Monoclinic Al3InGaAs5 from first principles

This crystal was derived from In4GaAs5 (R3m; itself made from InAs by substitution) by replacing 75% of the In by Al in an ordered pattern.

Method
PBEsol: plane-wave DFT (VASP), gave the structure
PET-MAD-S 1.6+D3(BJ): machine-learned potential, relaxed for itself

Computing times, on virtual CPUs of a shared server
Method | k-points | One run
PBEsol (VASP) | 5×3×1 | 4.8 min on 1 CPU
SCAN (VASP) | 5×3×1 | 14 min on 2 CPUs
PET-MAD-S 1.6+D3(BJ) | n/a | under 1 s on 1 CPU
One run is the wall time to compute the 20-atom cell from scratch, at fixed geometry with those k-points, plus any analysis of its bands, orbitals and charges, which differs between methods.

Structure
The crystal is monoclinic (Pm). Its primitive cell in POSCAR format:
Al3InGaAs5
1.0
-2.0406 3.5345 0
-6.0946 -3.5187 0.0077
2.0158 1.1639 16.5965
Ga As In Al
2 10 2 6
Direct
0.5 0.0499 0.6502
0 0.5499 0.6501
0 0.0113 0.9931
0.5 0.4832 0.9928
0.5 0.8875 0.2064
0 0.4139 0.193
0 0.7994 0.4038
0.5 0.3046 0.4103
0 0.1996 0.6021
0.5 0.7013 0.6022
0.5 0.0985 0.7976
0 0.5998 0.7987
0.5 0.8463 0.049
0.5 0.2548 0.2525
0 0.3514 0.0451
0 0.7489 0.2546
0 0.1492 0.4539
0.5 0.6536 0.4543
0 0.95 0.8454
0.5 0.447 0.8451

Properties
Property | PBEsol | PET-MAD-S 1.6+D3(BJ)
Band gap (eV) | 0.75 | n/a
Formation energy (eV/atom) | −0.347 | −0.509
Volume per atom (Å³) | 23.84 | 23.56
Bulk modulus (GPa) | n/a | 66

In PBEsol the gap is direct in this ordered cell; the valence edge is mainly As p; the conduction edge is mainly As s and Ga s. SCAN in the program VASP disagrees on the band gap, giving 1.08 eV. The tight-binding model GFN1-xTB has no result, as it failed a test of convergence.

Stability
At 0 K, PET-MAD-S 1.6+D3(BJ) finds no imaginary vibration in a supercell of 40 atoms. Its PBEsol energy of mixing from In4GaAs5 and Al4GaAs5 in the R3m structure is +6 meV/atom.